Relaxed structures: YSi

The crystal structure of YSi was changed from Cmcm to rocksalt or CsCl type. The composition was held, and the atoms and the lattice relaxed within each structure's symmetry.

YSi (Fm-3m), relaxed in PBE (VASP):
{"group": "Fm-3m", "cell": {"a": 5.813}, "sites": [["Si", "4b", 0, 0, 0.5], ["Y", "4a", 0, 0, 0]]}

YSi (Pm-3m), unstable to distortion according to a learned potential, relaxed in PBE (VASP):
{"group": "Pm-3m", "cell": {"a": 3.535}, "sites": [["Si", "1b", 0.5, 0.5, 0.5], ["Y", "1a", 0, 0, 0]]}
